Relaxed structures: Ta2AsP

Biaxial strain was applied to Ta2AsP in the (001) plane. Positive strain is tensile. Indices refer to the conventional cell of the ordered crystal (Imm2). On the tetragonal axes of the simpler crystal in which P and As aren't told apart, (001) is of the type {001}. The atoms and the rest of the lattice relaxed, so that the only stress is the imposed one.

Ta2AsP (Imm2), -0.5% biaxial strain in the (001) plane, relaxed in PBE (VASP):
{"group": "Imm2", "cell": {"a": 3.363, "b": 3.403, "c": 11.652}, "sites": [["As", "2a", 0, 0, 0.6667], ["P", "2b", 0, 0.5, 0.9174], ["Ta", "2a", 0, 0, 0.2553], ["Ta", "2b", 0, 0.5, 0.4954]]}

Ta2AsP (Imm2), +0.5% biaxial strain in the (001) plane, relaxed in PBE (VASP):
{"group": "Imm2", "cell": {"a": 3.396, "b": 3.437, "c": 11.54}, "sites": [["As", "2b", 0, 0.5, 0.6672], ["P", "2a", 0, 0, 0.9177], ["Ta", "2a", 0, 0, 0.495], ["Ta", "2b", 0, 0.5, 0.2548]]}

Ta2AsP (Imm2), +1% biaxial strain in the (001) plane, relaxed in PBE (VASP):
{"group": "Imm2", "cell": {"a": 3.413, "b": 3.454, "c": 11.487}, "sites": [["As", "2b", 0, 0.5, 0.6675], ["P", "2a", 0, 0, 0.9179], ["Ta", "2a", 0, 0, 0.4948], ["Ta", "2b", 0, 0.5, 0.2546]]}

Ta2AsP (Imm2), +1% biaxial strain in the (001) plane, other dimensions held, relaxed in PBE (VASP):
{"group": "Imm2", "cell": {"a": 3.413, "b": 3.454, "c": 11.595}, "sites": [["As", "2a", 0, 0, 0.6672], ["P", "2b", 0, 0.5, 0.9176], ["Ta", "2a", 0, 0, 0.2549], ["Ta", "2b", 0, 0.5, 0.495]]}
